Crystal record: VZrInAl (P4mm)

VZrInAl was built from HfZrInAl (P4mm) by replacing Hf by V.

Structure relaxed by r2SCAN in our DFT code. Also run on that structure: RPA@r2SCAN (VASP). Relaxed separately: the hybrid HSE06 (our DFT code) and PBEsol (our DFT code).

Computing times, on virtual CPUs of a shared AMD EPYC server
Method | k-points | One run
r2SCAN (our DFT code) | 12×12×4 | 38 s on 1 CPU
r2SCAN (VASP) | 12×12×4 | not given
PBEsol (our DFT code) | 12×12×4 | 24 s on 1 CPU
MVS (VASP) | 12×12×4 | not given
r2SCAN+SOC (our DFT code) | 12×12×4 | 64 s on 1 CPU
HSE06 (our DFT code) | 10×10×3 | 60 s on 2 CPUs
RPA@r2SCAN (VASP) | n/a | not given
PBEsol+DMFT (w2dynamics) | 18×18×6 | not given
One run is the wall time to compute the 4-atom cell from scratch, at fixed geometry with those k-points, plus any analysis of its bands, orbitals and charges, which differs between methods. The RPA's time for a cell covers about twenty starts of its program, on the primitive cell and several k-meshes, which count as one run. DMFT's k-points and times are for primitive cells, which can have fewer atoms, and one run covers its bands and all the iterations of its loop.

Bulk VZrInAl was computed without spin, since parallel spins gain little or nothing in it. At its relaxed geometry under PBEsol, an antiparallel start keeps its moments and ends about 10 meV per magnetic atom lower, which may be the k-mesh's error, so whether it is magnetic is left open. The RPA's numerical error is about 5 meV per atom in a crystal with a clear gap and 15 in one without, or at times three times that, so it doesn't resolve smaller differences. The Fermi velocity is from interpolated bands, which at times puts it 10 to 20% too low. HSE06 tends to make a metal's bands too wide and its moments too large, so a GGA is often nearer to measurement. The density of states is a broadened average over interpolated bands, and can be 20% or more from the value at the Fermi level itself.

Property | r2SCAN | HSE06 | PBEsol | RPA@r2SCAN
Formation energy (eV/atom) | −0.202 | −0.213 | −0.158 | −0.208
Volume per atom (Å³) | 18.03 | 17.86 | 17.60 | n/a
Density of states at E_F (states/eV per atom) | 0.60 | 0.43 | 0.69 | n/a
Highest phonon at Γ (cm⁻¹) | n/a | n/a | 341 | n/a
Mean Fermi velocity (10⁵ m/s) | 3.3 | 4.5 | 3.0 | n/a

It has no band gap in r2SCAN, and the states at the Fermi level are mainly V d and Zr d. It has none in HSE06 either. With 16×16×6 k-points in place of 12×12×4, r2SCAN gives a mean Fermi velocity of 3.7 × 10⁵ m/s. Dynamical mean-field theory (PBEsol+DMFT in w2dynamics; U = 4.9 eV and J = 0.64 eV on V d) describes the paramagnet at 600 K. Such results depend on U and J. The paramagnet is a Fermi liquid. It has a mass enhancement of 1.4 and unscreened d moments of up to 0.7 μB.

At 0 K, PBEsol finds no imaginary vibration at the zone centre, though the machine-learned potential PET-OMAD-S finds it unstable, with imaginary vibration in a supercell of 64 atoms (down to 81i cm⁻¹).

Tetragonal, P4mm (No. 99), with a = 2.945 Å, c = 8.311 Å
Al 1b (1/2, 1/2, 0.207)
Zr 1a (0, 0, 0.458)
In 1b (1/2, 1/2, 0.750)
V 1a (0, 0, 0.999)